Relaxed structures from a DFT study of interstitial W in HfO2 (Pca21)

They can include metastable forms and reference structures, such as a clean host or a free molecule. Learned potentials proposed many of the starting structures, and made any amorphous part.

A periodic cell (Hf64O128W, charge +4, atomic moments summing to 1.9 μB), relaxed in r2SCAN:
193
Lattice="0 10.0601 10.1175 0 10.0601 -10.1175 -10.4923 10.0601 0" pbc="T T T"
O -3.815 14.894 -8.851
O -1.084 10.155 -8.798
O -6.431 15.28 -8.844
O -1.895 12.862 -8.36
O -7.069 17.889 -8.25
Hf -5.41 13.897 -7.578
Hf -8.019 16.211 -7.55
Hf -0.258 8.767 -7.466
Hf -2.8 11.241 -7.539
O -9.38 19.989 -6.359
O -1.485 10.196 -6.27
O -4.036 14.903 -6.32
O -6.665 15.27 -6.308
O -0.764 7.824 -5.75
O -3.358 12.223 -5.771
O -5.955 12.913 -5.764
O -0.759 12.885 -5.814
O -8.638 17.3 -5.839
O -3.36 17.287 -5.818
O -5.958 17.923 -5.758
O -8.685 22.339 -5.566
Hf -5.093 11.222 -5.053
Hf -2.464 13.908 -5.053
Hf -2.523 8.85 -5.016
Hf -7.691 13.883 -5.04
Hf -10.321 16.219 -5.032
Hf -5.072 16.24 -5.043
Hf -7.703 18.919 -5.048
Hf -10.445 21.301 -4.967
O -1.203 5.206 -3.787
O -3.876 9.85 -3.779
O -6.49 10.239 -3.776
O -1.259 10.208 -3.765
O -9.073 14.904 -3.794
O -3.852 14.872 -3.784
O -6.452 15.255 -3.797
O -1.236 15.258 -3.792
O -9.109 19.915 -3.828
O -3.848 19.923 -3.781
O -6.471 20.304 -3.83
O -9.098 24.933 -3.792
O -1.887 12.868 -3.304
O -9.774 17.261 -3.261
O -7.156 17.949 -3.28
O -7.157 22.973 -3.254
O -1.917 7.871 -3.227
O -4.532 12.213 -3.234
O -7.153 12.898 -3.227
O -4.54 17.25 -3.25
O -1.934 17.932 -3.248
O -9.835 22.238 -3.167
Hf -8.131 11.181 -2.706
Hf -2.767 11.202 -2.572
Hf -5.39 13.904 -2.559
Hf -8.038 16.298 -2.565
Hf -0.184 3.855 -2.534
Hf -2.79 6.198 -2.512
Hf -5.442 8.849 -2.514
Hf -0.156 8.882 -2.525
Hf -0.168 13.899 -2.51
Hf -2.807 16.255 -2.535
Hf -5.405 18.961 -2.53
Hf -8.042 21.281 -2.533
O -1.4 5.216 -1.264
O -6.912 10.162 -1.266
O -9.275 14.929 -1.277
O -4.039 14.883 -1.251
O -6.604 15.317 -1.309
O -1.393 15.303 -1.271
O -9.263 19.909 -1.279
O -6.653 20.301 -1.286
O -9.272 24.944 -1.269
O -4.013 9.853 -1.246
O -1.397 10.253 -1.247
O -4.05 19.923 -1.25
O -1.492 20.32 -1.202
O -3.186 12.331 -0.824
O -8.565 12.368 -0.766
O -8.621 27.293 -0.838
O -0.682 2.857 -0.739
O -3.314 7.197 -0.721
O -5.97 7.855 -0.722
O -0.662 7.885 -0.732
O -0.657 12.956 -0.688
O -8.54 17.229 -0.717
O -3.313 17.251 -0.723
O -5.935 17.945 -0.73
O -0.714 17.944 -0.732
O -8.537 22.278 -0.722
O -3.337 22.31 -0.738
O -5.943 22.98 -0.706
O -5.972 12.815 -0.633
Hf -7.725 14.231 -0.058
Hf -2.451 3.85 -0.002
Hf -5.041 6.163 0.003
Hf -2.365 8.833 0.02
Hf -10.433 11.236 0.033
Hf -2.377 13.995 0.014
Hf -10.33 16.283 0.014
Hf -5.026 16.305 0.001
Hf -7.678 18.945 -0.004
Hf -2.451 18.928 0.021
Hf -10.283 21.294 -0.001
Hf -5.06 21.295 0.011
Hf -7.691 23.963 0.008
Hf -10.322 26.315 -0.034
Hf -7.704 8.57 0.133
Hf -4.558 11.274 0.121
W -7.217 11.426 0.247
O -6.079 10.101 1.136
O -8.658 10.19 1.101
O -1.196 5.199 1.264
O -3.558 9.946 1.335
O -1.078 10.246 1.309
O -9.056 14.932 1.275
O -3.808 14.909 1.279
O -6.447 15.249 1.25
O -1.17 15.315 1.279
O -9.02 19.937 1.253
O -3.773 19.946 1.285
O -6.418 20.299 1.259
O -9.071 25.02 1.268
O -9.624 27.543 1.621
O -7.152 12.782 1.677
O -4.476 7.226 1.764
O -1.849 7.841 1.787
O -1.871 12.935 1.779
O -9.75 17.27 1.788
O -4.52 17.264 1.804
O -7.138 17.938 1.807
O -1.91 17.897 1.83
O -9.738 22.315 1.801
O -4.531 22.287 1.824
O -7.153 22.989 1.822
O -9.787 12.263 1.864
O -4.417 12.289 1.877
Hf -2.777 6.193 2.531
Hf -0.126 8.869 2.539
Hf -0.149 13.904 2.526
Hf -5.404 18.949 2.527
Hf -8.021 21.289 2.526
Hf -0.201 3.868 2.551
Hf -5.307 8.82 2.624
Hf -5.363 13.958 2.552
Hf -2.794 16.241 2.561
Hf -8.041 16.307 2.57
Hf -2.643 11.294 2.657
Hf -8.179 11.351 2.895
O -6.704 10.185 3.727
O -1.424 5.204 3.798
O -4.028 9.904 3.825
O -1.388 10.201 3.845
O -9.278 14.884 3.796
O -4.047 14.877 3.81
O -6.635 15.265 3.779
O -1.408 15.254 3.807
O -9.265 19.927 3.773
O -4.064 19.916 3.815
O -6.653 20.302 3.798
O -9.279 24.956 3.799
O -6.073 12.823 4.202
O -0.718 7.859 4.344
O -0.749 12.854 4.272
O -8.588 17.248 4.338
O -3.35 17.234 4.344
O -5.96 17.927 4.321
O -3.342 12.247 4.403
O -8.577 22.268 4.364
Hf -7.684 18.921 5.032
Hf -10.338 21.264 5.035
Hf -2.453 8.857 5.097
Hf -5.075 11.239 5.076
Hf -2.445 13.919 5.098
Hf -7.682 13.974 5.103
Hf -10.348 16.253 5.075
Hf -5.075 16.272 5.077
O -3.833 14.913 6.329
O -6.457 15.261 6.314
O -9.115 19.875 6.265
O -1.216 10.252 6.36
O -7.15 17.919 6.838
O -9.789 22.311 6.812
O -4.551 12.235 6.855
O -1.908 12.918 6.879
O -9.798 17.245 6.856
O -4.543 17.277 6.872
Hf -8.045 16.228 7.549
Hf -0.194 8.867 7.604
Hf -2.807 11.226 7.597
Hf -5.418 13.898 7.62
O -6.66 15.275 8.85
O -9.445 20.098 8.786
O -4.026 14.894 8.855

A periodic cell (Hf64O128W, charge +2), relaxed in r2SCAN:
193
Lattice="0 10.0601 10.1175 0 10.0601 -10.1175 -10.4923 10.0601 0" pbc="T T T"
O -6.442 15.269 -8.859
O -1.175 10.225 -8.828
O -3.82 14.901 -8.839
O -1.88 12.884 -8.342
O -7.095 17.873 -8.268
Hf -2.795 11.24 -7.565
Hf -5.408 13.91 -7.584
Hf -8.041 16.221 -7.568
Hf -0.182 8.861 -7.547
O -1.431 10.237 -6.304
O -4.024 14.904 -6.318
O -6.651 15.275 -6.329
O -9.317 19.954 -6.287
O -6.647 20.241 -6.267
O -0.712 7.873 -5.79
O -3.333 12.236 -5.774
O -5.946 12.915 -5.797
O -0.724 12.91 -5.8
O -8.575 17.262 -5.785
O -3.316 17.274 -5.777
O -5.935 17.925 -5.744
O -8.636 22.342 -5.698
Hf -5.077 11.24 -5.056
Hf -7.693 13.921 -5.078
Hf -2.45 13.918 -5.054
Hf -2.464 8.877 -5.046
Hf -10.319 16.255 -5.048
Hf -5.052 16.251 -5.044
Hf -7.693 18.904 -4.997
Hf -10.369 21.312 -5.004
O -1.177 5.207 -3.782
O -3.839 9.871 -3.793
O -1.224 10.242 -3.781
O -6.46 10.251 -3.777
O -9.054 14.917 -3.794
O -3.831 14.893 -3.782
O -6.44 15.287 -3.801
O -1.212 15.282 -3.788
O -9.072 19.949 -3.784
O -3.812 19.943 -3.782
O -6.435 20.314 -3.773
O -9.079 24.964 -3.793
O -1.898 7.882 -3.253
O -7.126 12.929 -3.326
O -1.903 12.906 -3.266
O -9.762 17.303 -3.279
O -7.146 22.98 -3.268
O -4.535 12.237 -3.249
O -4.511 17.273 -3.241
O -7.138 17.964 -3.226
O -1.88 17.958 -3.221
O -9.797 22.29 -3.212
Hf -8.075 11.284 -2.671
Hf -5.42 13.919 -2.551
Hf -0.143 3.852 -2.511
Hf -2.772 6.208 -2.522
Hf -5.398 8.863 -2.532
Hf -0.156 8.91 -2.523
Hf -2.786 11.23 -2.54
Hf -0.172 13.917 -2.512
Hf -8.053 16.305 -2.542
Hf -2.791 16.266 -2.527
Hf -5.388 18.963 -2.509
Hf -8.027 21.303 -2.516
O -1.416 5.238 -1.259
O -3.991 9.837 -1.266
O -1.4 10.272 -1.261
O -4.056 14.89 -1.253
O -9.319 15.042 -1.278
O -6.63 15.321 -1.297
O -1.412 15.295 -1.258
O -9.268 19.943 -1.262
O -4.012 19.935 -1.255
O -6.641 20.32 -1.257
O -9.283 24.963 -1.267
O -9.16 10.093 -1.19
O -6.624 10.228 -1.206
O -8.809 12.597 -1.012
O -0.787 2.88 -0.755
O -3.339 12.273 -0.761
O -6.153 12.792 -0.76
O -8.595 27.312 -0.77
O -3.304 7.193 -0.712
O -5.918 7.83 -0.741
O -0.686 7.917 -0.73
O -0.706 12.933 -0.709
O -8.553 17.291 -0.705
O -3.296 17.258 -0.71
O -5.921 17.967 -0.704
O -0.66 17.984 -0.705
O -8.564 22.301 -0.719
O -3.337 22.302 -0.73
O -5.945 22.978 -0.725
Hf -2.466 3.875 -0.004
Hf -5.039 6.168 0.012
Hf -2.419 8.881 0.005
Hf -4.92 11.201 0.029
Hf -10.434 11.308 0.041
Hf -2.439 13.934 0.005
Hf -7.737 14.146 -0.048
Hf -10.343 16.319 0.026
Hf -5.042 16.298 0.01
Hf -2.436 18.946 0.013
Hf -7.679 18.966 0.011
Hf -10.305 21.304 0.005
Hf -5.059 21.299 0.009
Hf -7.687 23.975 0.003
Hf -10.323 26.317 -0.003
Hf -7.614 8.684 0.087
W -7.668 11.383 0.149
O -1.203 5.215 1.271
O -3.753 9.885 1.286
O -8.907 9.974 1.286
O -6.337 10.165 1.289
O -1.175 10.254 1.274
O -9.074 14.944 1.277
O -3.82 14.911 1.269
O -6.447 15.272 1.254
O -1.198 15.292 1.27
O -9.057 19.943 1.265
O -3.803 19.938 1.272
O -6.43 20.315 1.276
O -9.079 24.975 1.258
O -7.164 12.797 1.638
O -4.503 7.204 1.808
O -1.882 7.873 1.797
O -9.735 12.286 1.765
O -4.502 12.257 1.789
O -1.908 12.923 1.791
O -9.772 17.282 1.828
O -4.522 17.27 1.815
O -1.898 17.938 1.816
O -7.147 17.954 1.82
O -9.772 22.3 1.811
O -4.521 22.299 1.81
O -7.153 22.981 1.807
O -9.724 27.387 1.763
Hf -0.171 3.872 2.538
Hf -2.773 6.206 2.54
Hf -0.157 8.897 2.536
Hf -5.391 13.925 2.521
Hf -0.172 13.908 2.523
Hf -2.785 16.263 2.54
Hf -5.406 18.955 2.537
Hf -8.023 21.298 2.532
Hf -5.358 8.841 2.596
Hf -2.757 11.251 2.557
Hf -8.038 16.302 2.562
Hf -8.032 11.223 2.793
O -1.406 5.218 3.8
O -4.026 9.887 3.813
O -1.412 10.239 3.802
O -9.279 14.908 3.8
O -4.049 14.886 3.787
O -6.649 15.26 3.776
O -1.415 15.275 3.803
O -9.269 19.923 3.795
O -4.041 19.933 3.803
O -6.653 20.304 3.805
O -9.289 24.961 3.791
O -6.023 12.841 4.229
O -0.698 7.889 4.346
O -3.342 12.251 4.341
O -0.728 12.897 4.294
O -3.325 17.255 4.338
O -5.95 17.939 4.339
O -8.568 22.289 4.326
O -8.565 17.255 4.36
Hf -10.333 21.289 5.02
Hf -2.432 8.884 5.084
Hf -5.059 11.236 5.083
Hf -2.438 13.915 5.075
Hf -7.687 13.958 5.079
Hf -10.327 16.269 5.072
Hf -5.059 16.265 5.058
Hf -7.683 18.939 5.063
O -1.189 10.25 6.332
O -3.815 14.916 6.322
O -6.443 15.276 6.309
O -9.089 19.913 6.329
O -9.782 22.323 6.744
O -4.523 12.251 6.852
O -1.893 12.919 6.859
O -9.779 17.272 6.872
O -4.524 17.274 6.857
O -7.144 17.941 6.869
Hf -0.157 8.894 7.608
Hf -2.781 11.249 7.597
Hf -5.414 13.916 7.598
Hf -8.037 16.255 7.576
O -6.658 15.272 8.842
O -1.396 10.255 8.861
O -4.028 14.896 8.852

A periodic cell (Hf64O128W), relaxed in r2SCAN:
193
Lattice="0 10.0601 10.1175 0 10.0601 -10.1175 -10.4923 10.0601 0" pbc="T T T"
O -6.433 15.265 -8.858
O -1.101 10.205 -8.845
O -3.818 14.887 -8.846
O -1.923 12.918 -8.305
O -7.092 17.868 -8.277
Hf -2.783 11.248 -7.565
Hf -5.403 13.908 -7.588
Hf -8.027 16.236 -7.57
Hf -0.203 8.83 -7.523
O -1.445 10.233 -6.302
O -4.033 14.906 -6.321
O -6.655 15.274 -6.321
O -9.337 19.958 -6.324
O -0.721 7.862 -5.775
O -3.327 12.236 -5.781
O -5.941 12.913 -5.799
O -0.723 12.924 -5.766
O -8.59 17.283 -5.803
O -3.341 17.282 -5.804
O -5.948 17.938 -5.749
O -8.626 22.336 -5.629
Hf -5.078 11.236 -5.056
Hf -7.682 13.895 -5.051
Hf -7.689 18.945 -5.06
Hf -2.475 8.878 -5.036
Hf -2.455 13.917 -5.046
Hf -10.306 16.246 -5.032
Hf -5.067 16.249 -5.044
Hf -10.368 21.311 -5.01
O -1.164 5.194 -3.775
O -3.833 9.865 -3.786
O -6.436 10.226 -3.829
O -1.22 10.234 -3.782
O -9.043 14.908 -3.783
O -3.827 14.902 -3.79
O -6.44 15.267 -3.797
O -1.21 15.275 -3.79
O -9.079 19.932 -3.807
O -3.834 19.924 -3.782
O -6.455 20.316 -3.818
O -9.073 24.953 -3.789
O -1.897 7.874 -3.251
O -4.516 12.234 -3.261
O -7.119 12.879 -3.309
O -1.894 12.903 -3.269
O -9.767 17.283 -3.266
O -1.927 17.939 -3.256
O -7.155 17.963 -3.259
O -4.536 17.262 -3.246
O -9.81 22.265 -3.188
O -7.159 22.984 -3.237
Hf -8.099 11.226 -2.581
Hf -0.128 3.829 -2.491
Hf -2.773 6.201 -2.514
Hf -5.426 8.876 -2.525
Hf -0.153 8.895 -2.528
Hf -2.783 11.229 -2.539
Hf -5.427 13.896 -2.526
Hf -0.164 13.913 -2.519
Hf -8.032 16.292 -2.525
Hf -2.798 16.265 -2.527
Hf -5.405 18.961 -2.535
Hf -8.032 21.293 -2.534
O -6.835 10.044 -1.373
O -1.416 5.214 -1.254
O -1.396 10.263 -1.258
O -4.037 14.906 -1.262
O -9.32 15.022 -1.271
O -6.634 15.302 -1.289
O -1.399 15.293 -1.269
O -9.265 19.934 -1.276
O -4.039 19.928 -1.257
O -6.646 20.314 -1.285
O -9.275 24.945 -1.266
O -4.018 9.857 -1.243
O -8.7 12.526 -1.04
O -5.931 7.784 -0.778
O -3.229 12.313 -0.796
O -8.6 27.29 -0.787
O -0.715 2.858 -0.698
O -3.294 7.192 -0.716
O -0.679 7.901 -0.737
O -5.964 12.866 -0.725
O -0.662 12.951 -0.7
O -8.552 17.288 -0.71
O -3.312 17.267 -0.72
O -0.708 17.935 -0.729
O -5.932 17.957 -0.727
O -8.539 22.283 -0.718
O -3.326 22.299 -0.725
O -5.934 22.977 -0.712
Hf -2.446 3.85 0.002
Hf -5.042 6.163 -0.001
Hf -7.637 8.694 0.047
Hf -2.407 8.875 0.01
Hf -10.285 11.262 0.037
Hf -2.41 13.96 0.001
Hf -7.741 14.069 0.013
Hf -10.336 16.298 0.017
Hf -5.054 16.286 -0.008
Hf -2.429 18.947 0.006
Hf -7.674 18.962 -0.002
Hf -10.292 21.304 -0.005
Hf -5.052 21.297 0.001
Hf -7.686 23.97 0.001
Hf -10.315 26.319 -0.02
Hf -4.77 11.277 0.146
W -7.305 11.454 0.184
O -8.783 10.037 1.187
O -6.135 10.018 1.154
O -1.213 5.226 1.271
O -3.614 9.899 1.35
O -1.109 10.246 1.279
O -9.106 14.924 1.291
O -3.823 14.906 1.269
O -6.451 15.331 1.263
O -1.187 15.307 1.276
O -9.029 19.949 1.25
O -3.776 19.949 1.271
O -6.413 20.307 1.252
O -9.068 24.983 1.265
O -9.718 27.408 1.738
O -4.485 7.203 1.771
O -1.86 7.858 1.795
O -7.124 12.923 1.801
O -1.88 12.931 1.782
O -9.754 17.281 1.807
O -4.517 17.273 1.802
O -1.908 17.935 1.83
O -7.148 17.966 1.818
O -9.754 22.311 1.798
O -4.529 22.288 1.815
O -7.145 22.981 1.803
O -9.843 12.259 1.888
O -4.448 12.273 1.909
Hf -2.778 6.2 2.526
Hf -0.137 8.883 2.534
Hf -0.153 13.914 2.527
Hf -5.403 13.963 2.541
Hf -8.033 16.297 2.549
Hf -2.79 16.256 2.546
Hf -5.398 18.952 2.528
Hf -8.014 21.298 2.519
Hf -0.193 3.891 2.559
Hf -5.328 8.839 2.582
Hf -2.688 11.273 2.612
Hf -8.132 11.312 2.713
O -1.419 5.225 3.807
O -4.016 9.892 3.826
O -6.664 10.229 3.752
O -1.384 10.217 3.812
O -9.276 14.91 3.807
O -4.027 14.901 3.808
O -6.643 15.285 3.786
O -1.403 15.274 3.808
O -9.255 19.927 3.77
O -4.042 19.933 3.803
O -6.646 20.31 3.776
O -9.284 24.962 3.803
O -0.701 7.878 4.345
O -5.967 12.907 4.321
O -0.726 12.881 4.283
O -8.57 17.263 4.341
O -3.325 17.261 4.336
O -5.939 17.938 4.315
O -8.568 22.292 4.31
O -3.302 12.231 4.408
Hf -7.673 18.946 5.048
Hf -10.31 21.277 5.029
Hf -2.446 8.876 5.078
Hf -5.066 11.244 5.063
Hf -2.424 13.919 5.097
Hf -7.675 13.951 5.082
Hf -10.32 16.271 5.079
Hf -5.059 16.277 5.076
O -1.213 10.253 6.324
O -3.81 14.908 6.33
O -6.433 15.265 6.317
O -9.095 19.894 6.29
O -9.812 22.311 6.746
O -7.137 17.902 6.81
O -4.543 12.226 6.873
O -1.906 12.925 6.899
O -9.787 17.254 6.87
O -4.515 17.27 6.859
Hf -0.178 8.891 7.588
Hf -2.787 11.23 7.594
Hf -5.41 13.904 7.6
Hf -8.03 16.249 7.569
O -6.662 15.252 8.841
O -9.403 20.003 8.822
O -1.454 10.246 8.864
O -4.027 14.892 8.85

A periodic cell (Hf64O128W, charge +6), relaxed in r2SCAN:
193
Lattice="0 10.0601 10.1175 0 10.0601 -10.1175 -10.4923 10.0601 0" pbc="T T T"
O -0.891 10.12 -8.864
O -3.831 14.88 -8.856
O -6.5 15.329 -8.88
O -7.158 17.946 -8.354
O -2.025 12.517 -8.27
Hf -8.052 16.265 -7.657
Hf -5.527 14.043 -7.601
W -0.794 11.357 -7.457
Hf -0.12 8.483 -7.376
Hf -3.61 11.276 -7.365
O -9.873 20.396 -6.575
O -1.906 10.205 -6.506
O -4.084 14.916 -6.318
O -6.727 15.326 -6.32
O -6.852 20.192 -6.284
O -0.74 12.708 -6.064
O -8.863 17.617 -6.078
O -6.012 12.921 -5.892
O -3.373 17.264 -5.803
O -6.016 17.881 -5.775
O -0.875 7.858 -5.669
O -3.485 12.329 -5.653
O -8.649 22.344 -5.708
Hf -7.732 13.905 -5.097
Hf -2.523 13.99 -5.026
Hf -10.373 16.206 -5.015
Hf -5.093 16.256 -5.034
Hf -2.66 8.746 -4.852
Hf -7.642 18.833 -4.926
Hf -5.29 11.43 -4.755
Hf -10.302 21.533 -4.591
O -1.19 10.137 -3.9
O -9.04 20.045 -3.901
O -1.206 5.211 -3.773
O -6.494 10.149 -3.758
O -9.085 14.883 -3.794
O -3.822 14.888 -3.776
O -6.477 15.233 -3.789
O -1.252 15.263 -3.798
O -3.819 19.91 -3.775
O -6.411 20.245 -3.763
O -9.09 24.943 -3.788
O -3.851 9.99 -3.733
O -6.982 12.731 -3.461
O -1.628 12.728 -3.539
O -9.7 17.315 -3.361
O -4.525 17.231 -3.253
O -1.909 17.927 -3.284
O -7.1 22.938 -3.306
O -1.898 7.847 -3.197
O -7.113 17.882 -3.224
O -4.438 12.331 -3.133
O -9.643 22.365 -2.977
Hf -8.018 11.182 -2.584
Hf -0.174 3.814 -2.511
Hf -2.798 6.161 -2.516
Hf -5.412 8.855 -2.499
Hf -0.148 8.854 -2.534
Hf -2.753 11.246 -2.492
Hf -5.419 13.972 -2.464
Hf -0.174 14.009 -2.465
Hf -8.057 16.223 -2.504
Hf -2.792 16.288 -2.51
Hf -5.352 18.91 -2.499
Hf -7.908 21.293 -2.46
O -1.427 5.197 -1.271
O -3.998 9.865 -1.259
O -1.369 10.237 -1.319
O -9.298 14.905 -1.26
O -4.033 14.926 -1.258
O -6.673 15.273 -1.268
O -1.412 15.264 -1.273
O -9.233 19.904 -1.336
O -6.599 20.268 -1.259
O -9.254 24.934 -1.259
O -6.636 10.26 -1.249
O -3.983 19.894 -1.248
O -3.353 7.193 -0.759
O -0.709 7.877 -0.766
O -8.564 12.269 -0.823
O -0.73 12.903 -0.76
O -0.733 17.922 -0.765
O -5.996 22.922 -0.803
O -0.724 2.836 -0.686
O -5.936 7.873 -0.748
O -3.301 12.231 -0.725
O -5.966 12.923 -0.729
O -8.609 17.256 -0.744
O -3.322 17.277 -0.716
O -5.959 17.929 -0.718
O -3.355 22.282 -0.743
O -8.565 27.313 -0.746
O -8.52 22.217 -0.631
Hf -10.188 11.191 -0.225
Hf -2.515 3.858 -0.084
Hf -5.108 21.256 -0.077
Hf -10.318 26.296 -0.055
Hf -5.072 6.205 -0.014
Hf -7.67 8.877 0.001
Hf -2.463 8.892 -0.017
Hf -5.058 11.222 0.001
Hf -7.678 13.927 -0.014
Hf -2.452 13.901 0.045
Hf -10.336 16.294 -0.018
Hf -5.084 16.271 0.022
Hf -7.716 18.944 -0.022
Hf -2.436 18.898 0.016
Hf -10.317 21.278 -0.019
Hf -7.71 23.946 0.008
O -1.258 5.124 1.232
O -8.89 10.082 1.173
O -1.23 10.232 1.226
O -9.112 19.893 1.233
O -3.825 9.846 1.272
O -6.372 10.265 1.317
O -9.062 14.918 1.267
O -3.848 14.898 1.262
O -6.461 15.269 1.255
O -1.208 15.28 1.258
O -3.846 19.932 1.309
O -6.47 20.309 1.264
O -9.099 24.947 1.254
O -4.737 22.447 1.641
O -9.735 27.297 1.646
O -1.929 7.838 1.749
O -4.564 7.182 1.798
O -4.541 12.248 1.774
O -9.883 12.332 1.77
O -7.216 12.918 1.774
O -1.933 12.926 1.827
O -9.841 17.196 1.825
O -4.548 17.273 1.78
O -7.22 17.929 1.753
O -1.858 17.93 1.828
O -9.849 22.28 1.784
O -7.237 23.034 1.829
Hf -0.058 4.166 2.514
Hf -2.848 6.234 2.525
Hf -5.433 8.865 2.538
Hf -0.207 8.882 2.507
Hf -2.823 11.233 2.524
Hf -5.42 13.904 2.515
Hf -0.18 13.904 2.532
Hf -2.832 16.229 2.517
Hf -8.096 21.295 2.508
Hf -7.939 11.26 2.57
Hf -8.019 16.292 2.552
Hf -5.557 18.864 2.558
O -1.424 5.141 3.773
O -4.129 9.886 3.81
O -1.481 10.229 3.775
O -4.06 14.888 3.785
O -9.295 14.953 3.831
O -6.679 15.233 3.781
O -1.446 15.299 3.807
O -9.4 19.944 3.772
O -6.886 20.241 3.786
O -9.297 25.066 3.794
O -4.461 20.025 3.954
O -3.432 17.305 4.223
O -0.764 7.86 4.315
O -3.353 12.23 4.342
O -6.011 12.827 4.25
O -0.728 12.939 4.346
O -8.638 17.269 4.314
O -6.08 17.842 4.264
O -8.65 22.33 4.3
Hf -2.483 8.89 5.046
Hf -5.103 16.24 5.03
Hf -10.36 21.291 5.039
Hf -5.077 11.243 5.101
Hf -7.669 13.915 5.081
Hf -2.467 13.892 5.062
Hf -10.333 16.33 5.112
Hf -7.767 18.919 5.055
O -1.224 10.245 6.321
O -3.841 14.92 6.322
O -6.436 15.264 6.319
O -9.105 19.927 6.286
O -4.416 17.398 6.686
O -4.509 12.223 6.856
O -1.908 12.914 6.881
O -9.772 17.253 6.867
O -7.121 17.892 6.86
O -9.755 22.275 6.884
Hf -0.195 8.863 7.555
Hf -2.777 11.218 7.585
Hf -5.413 13.9 7.582
Hf -8.003 16.254 7.602
O -4.021 14.877 8.847
O -6.627 15.257 8.843
O -9.226 19.87 8.769
O -1.371 10.248 8.882
